Relaxed structures: MnFeCo6

Hydrostatic pressure was applied to MnFeCo6. The atoms and the lattice relaxed at each pressure.

MnFeCo6 (P4/mmm), spin-polarized, relaxed in PBEsol (GPAW):
{"group": "P4/mmm", "cell": {"a": 3.463, "c": 6.925}, "sites": [["Co", "1c", 0.5, 0.5, 0], ["Co", "1d", 0.5, 0.5, 0.5], ["Co", "4i", 0, 0.5, 0.2453], ["Fe", "1b", 0, 0, 0.5], ["Mn", "1a", 0, 0, 0]]}

MnFeCo6 (P4/mmm), at 3 GPa, spin-polarized, relaxed in PBEsol (GPAW):
{"group": "P4/mmm", "cell": {"a": 3.43, "c": 6.866}, "sites": [["Co", "1c", 0.5, 0.5, 0], ["Co", "1d", 0.5, 0.5, 0.5], ["Co", "4i", 0, 0.5, 0.2459], ["Fe", "1b", 0, 0, 0.5], ["Mn", "1a", 0, 0, 0]]}

MnFeCo6 (P4/mmm), at 6 GPa, spin-polarized, relaxed in PBEsol (GPAW):
{"group": "P4/mmm", "cell": {"a": 3.417, "c": 6.84}, "sites": [["Co", "1c", 0.5, 0.5, 0], ["Co", "1d", 0.5, 0.5, 0.5], ["Co", "4i", 0, 0.5, 0.2461], ["Fe", "1b", 0, 0, 0.5], ["Mn", "1a", 0, 0, 0]]}
